Relaxed structures: HfWO4

The amount of Sb in strained HfWO4 was varied, by putting it in place of one W atom in cells of 48 and 24 atoms. In each cell the atoms and the lattice normal to the strained plane relaxed.

HfWO4 (Cmmm), under -1% of biaxial strain in the (001) plane ({001} on the underlying tetragonal axes), relaxed in PBE:
{"group": "Cmmm", "cell": {"a": 6.759, "b": 6.931, "c": 3.104}, "sites": [["Hf", "2a", 0, 0, 0], ["O", "4h", 0.2038, 0, 0.5], ["O", "4i", 0, 0.3037, 0], ["W", "2c", 0, 0.5, 0.5]]}

HfWO4 (Cmmm), under -1% of biaxial strain in the (001) plane ({001} on the underlying tetragonal axes), relaxed in r2SCAN+D3(BJ)-ATM:
{"group": "Cmmm", "cell": {"a": 6.759, "b": 6.931, "c": 3.051}, "sites": [["Hf", "2a", 0, 0, 0], ["O", "4h", 0.2049, 0, 0.5], ["O", "4i", 0, 0.3017, 0], ["W", "2c", 0, 0.5, 0.5]]}

Sb substituting for W in HfWO4 (Cmmm), under -1% of biaxial strain in the (001) plane ({001} on the underlying tetragonal axes), 12.5% Sb, relaxed in PBE:
{"group": "Fmmm", "cell": {"a": 12.544, "b": 13.518, "c": 13.861}, "sites": [["Hf", "16n", 0.1256, 0, 0.258], ["Hf", "16o", 0.1254, 0.2489, 0], ["O", "8h", 0, 0.1482, 0], ["O", "8h", 0, 0.1579, 0.5], ["O", "16k", 0.25, 0.1031, 0.25], ["O", "16m", 0, 0.1013, 0.2623], ["O", "16n", 0.1181, 0, 0.1065], ["O", "16n", 0.1518, 0, 0.4046], ["O", "16o", 0.2488, 0.1478, 0], ["O", "32p", 0.1247, 0.2475, 0.1532], ["Sb", "4b", 0, 0, 0.5], ["W", "4a", 0, 0, 0], ["W", "8c", 0, 0.25, 0.25], ["W", "8f", 0.25, 0.25, 0.25], ["W", "8g", 0.2281, 0, 0]]}

Sb substituting for W in HfWO4 (Cmmm), under -1% of biaxial strain in the (001) plane ({001} on the underlying tetragonal axes), 12.5% Sb, relaxed in r2SCAN+D3(BJ)-ATM:
{"group": "Fmmm", "cell": {"a": 12.338, "b": 13.518, "c": 13.861}, "sites": [["Hf", "16n", 0.1256, 0, 0.2585], ["Hf", "16o", 0.1254, 0.2492, 0], ["O", "8h", 0, 0.1485, 0], ["O", "8h", 0, 0.157, 0.5], ["O", "16k", 0.25, 0.104, 0.25], ["O", "16m", 0, 0.1016, 0.2626], ["O", "16n", 0.1181, 0, 0.108], ["O", "16n", 0.1523, 0, 0.4045], ["O", "16o", 0.2484, 0.1471, 0], ["O", "32p", 0.1244, 0.2473, 0.1524], ["Sb", "4b", 0, 0, 0.5], ["W", "4a", 0, 0, 0], ["W", "8c", 0, 0.25, 0.25], ["W", "8f", 0.25, 0.25, 0.25], ["W", "8g", 0.2261, 0, 0]]}

Sb substituting for W in HfWO4 (Cmmm), under -1% of biaxial strain in the (001) plane ({001} on the underlying tetragonal axes), 25% Sb, relaxed in PBE:
{"group": "Immm", "cell": {"a": 6.759, "b": 6.931, "c": 12.726}, "sites": [["Hf", "4i", 0, 0, 0.125], ["Hf", "4i", 0, 0, 0.3736], ["O", "4e", 0.1868, 0, 0], ["O", "4f", 0.1994, 0, 0.5], ["O", "8l", 0, 0.2991, 0.1215], ["O", "8l", 0, 0.3044, 0.3522], ["O", "8m", 0.206, 0, 0.2527], ["Sb", "2b", 0, 0.5, 0.5], ["W", "2d", 0, 0.5, 0], ["W", "4j", 0, 0.5, 0.2362]]}

Sb substituting for W in HfWO4 (Cmmm), under -1% of biaxial strain in the (001) plane ({001} on the underlying tetragonal axes), 25% Sb, relaxed in r2SCAN+D3(BJ)-ATM:
{"group": "Immm", "cell": {"a": 6.759, "b": 6.931, "c": 12.515}, "sites": [["Hf", "4i", 0, 0, 0.125], ["Hf", "4i", 0, 0, 0.3737], ["O", "4e", 0.188, 0, 0], ["O", "4f", 0.1997, 0, 0.5], ["O", "8l", 0, 0.297, 0.1214], ["O", "8l", 0, 0.3041, 0.3521], ["O", "8m", 0.2075, 0, 0.253], ["Sb", "2b", 0, 0.5, 0.5], ["W", "2d", 0, 0.5, 0], ["W", "4j", 0, 0.5, 0.2349]]}
